Relaxed structures: Co5Ge

One point defect at a time was put into Co5Ge: Co vacancy (site 1 of 3); Co vacancy (site 3 of 3); O interstitial. The perfect cell has 36 atoms. Its lattice was held, and the atoms relaxed.

Co5Ge (Cmmm), spin-polarized, relaxed in r2SCAN:
{"group": "Cmmm", "cell": {"a": 3.603, "b": 10.453, "c": 3.61}, "sites": [["Co", "2a", 0, 0, 0], ["Co", "4i", 0, 0.3289, 0], ["Co", "4j", 0, 0.1717, 0.5], ["Ge", "2c", 0, 0.5, 0.5]]}

A neutral Co vacancy (site 1 of 3) in Co5Ge (Cmmm), 36-atom cell, spin-polarized, relaxed in r2SCAN:
{"group": "Cmmm", "cell": {"a": 10.453, "b": 10.809, "c": 7.22}, "sites": [["Co", "2d", 0, 0, 0.5], ["Co", "4g", 0.1728, 0.5, 0], ["Co", "4h", 0.1702, 0.5, 0.5], ["Co", "4i", 0, 0.3297, 0], ["Co", "4j", 0, 0.3313, 0.5], ["Co", "8o", 0.1722, 0, 0.2516], ["Co", "8p", 0.1721, 0.1672, 0], ["Co", "8q", 0.1707, 0.1663, 0.5], ["Co", "16r", 0.1711, 0.3328, 0.2508], ["Ge", "4l", 0, 0.5, 0.242], ["Ge", "8n", 0, 0.1607, 0.2427]]}

A neutral Co vacancy (site 1 of 3) in Co5Ge (Cmmm), 36-atom cell, spin-polarized, relaxed in PBEsol:
{"group": "Cmmm", "cell": {"a": 10.522, "b": 10.541, "c": 6.961}, "sites": [["Co", "2d", 0, 0, 0.5], ["Co", "4g", 0.1749, 0.5, 0], ["Co", "4h", 0.175, 0.5, 0.5], ["Co", "4i", 0, 0.3349, 0], ["Co", "4j", 0, 0.3354, 0.5], ["Co", "8o", 0.1679, 0, 0.2503], ["Co", "8p", 0.1694, 0.1694, 0], ["Co", "8q", 0.1698, 0.1677, 0.5], ["Co", "16r", 0.174, 0.3347, 0.25], ["Ge", "4l", 0, 0.5, 0.2495], ["Ge", "8n", 0, 0.1679, 0.2481]]}

A neutral Co vacancy (site 3 of 3) in Co5Ge (Cmmm), 36-atom cell, spin-polarized, relaxed in r2SCAN:
{"group": "Amm2", "cell": {"a": 7.22, "b": 10.809, "c": 10.453}, "sites": [["Co", "2a", 0, 0, 0.1648], ["Co", "2b", 0.5, 0, 0.1673], ["Co", "2b", 0.5, 0, 0.5016], ["Co", "4c", 0.2419, 0, 0.3392], ["Co", "4c", 0.2442, 0, 0.6532], ["Co", "4c", 0.2489, 0, 0.0065], ["Co", "4d", 0, 0.1654, 0.005], ["Co", "4d", 0, 0.1684, 0.6595], ["Co", "4e", 0.5, 0.164, 0.0064], ["Co", "4e", 0.5, 0.1662, 0.6603], ["Co", "8f", 0.2498, 0.1667, 0.1656], ["Co", "8f", 0.2501, 0.1624, 0.8314], ["Co", "8f", 0.2515, 0.1712, 0.5019], ["Ge", "2a", 0, 0, 0.8278], ["Ge", "2b", 0.5, 0, 0.8301], ["Ge", "4d", 0, 0.1654, 0.3393], ["Ge", "4e", 0.5, 0.1681, 0.3341]]}

A neutral Co vacancy (site 3 of 3) in Co5Ge (Cmmm), 36-atom cell, spin-polarized, relaxed in PBEsol:
{"group": "Amm2", "cell": {"a": 6.961, "b": 10.541, "c": 10.522}, "sites": [["Co", "2a", 0, 0, 0.1638], ["Co", "2b", 0.5, 0, 0.1678], ["Co", "2b", 0.5, 0, 0.502], ["Co", "4c", 0.2348, 0, 0.3428], ["Co", "4c", 0.2381, 0, 0.6509], ["Co", "4c", 0.2508, 0, 0.0072], ["Co", "4d", 0, 0.1654, 0.0068], ["Co", "4d", 0, 0.1667, 0.6573], ["Co", "4e", 0.5, 0.164, 0.6586], ["Co", "4e", 0.5, 0.1651, 0.0085], ["Co", "8f", 0.2492, 0.1694, 0.5024], ["Co", "8f", 0.25, 0.1667, 0.1649], ["Co", "8f", 0.2523, 0.1619, 0.832], ["Ge", "2a", 0, 0, 0.8321], ["Ge", "2b", 0.5, 0, 0.8302], ["Ge", "4d", 0, 0.172, 0.335], ["Ge", "4e", 0.5, 0.1689, 0.3333]]}

A neutral O interstitial in Co5Ge (Cmmm), 36-atom cell, spin-polarized, relaxed in r2SCAN:
{"group": "Cmmm", "cell": {"a": 10.453, "b": 10.809, "c": 7.22}, "sites": [["Co", "4g", 0.1846, 0.5, 0], ["Co", "4h", 0.174, 0.5, 0.5], ["Co", "4l", 0, 0.5, 0.2731], ["Co", "8n", 0, 0.1602, 0.2568], ["Co", "8o", 0.1726, 0, 0.2511], ["Co", "8p", 0.1735, 0.1662, 0], ["Co", "8q", 0.1738, 0.1659, 0.5], ["Co", "16r", 0.1684, 0.3307, 0.2502], ["Ge", "2a", 0, 0, 0], ["Ge", "2d", 0, 0, 0.5], ["Ge", "4i", 0, 0.3078, 0], ["Ge", "4j", 0, 0.3286, 0.5], ["O", "2b", 0, 0.5, 0]]}

A neutral O interstitial in Co5Ge (Cmmm), 36-atom cell, spin-polarized, relaxed in PBEsol:
{"group": "Cmmm", "cell": {"a": 10.522, "b": 10.541, "c": 6.961}, "sites": [["Co", "4g", 0.1776, 0.5, 0], ["Co", "4h", 0.1741, 0.5, 0.5], ["Co", "4l", 0, 0.5, 0.2744], ["Co", "8n", 0, 0.159, 0.2582], ["Co", "8o", 0.1741, 0, 0.2497], ["Co", "8p", 0.1763, 0.1642, 0], ["Co", "8q", 0.1749, 0.1658, 0.5], ["Co", "16r", 0.1689, 0.3308, 0.25], ["Ge", "2a", 0, 0, 0], ["Ge", "2d", 0, 0, 0.5], ["Ge", "4i", 0, 0.3006, 0], ["Ge", "4j", 0, 0.3265, 0.5], ["O", "2b", 0, 0.5, 0]]}
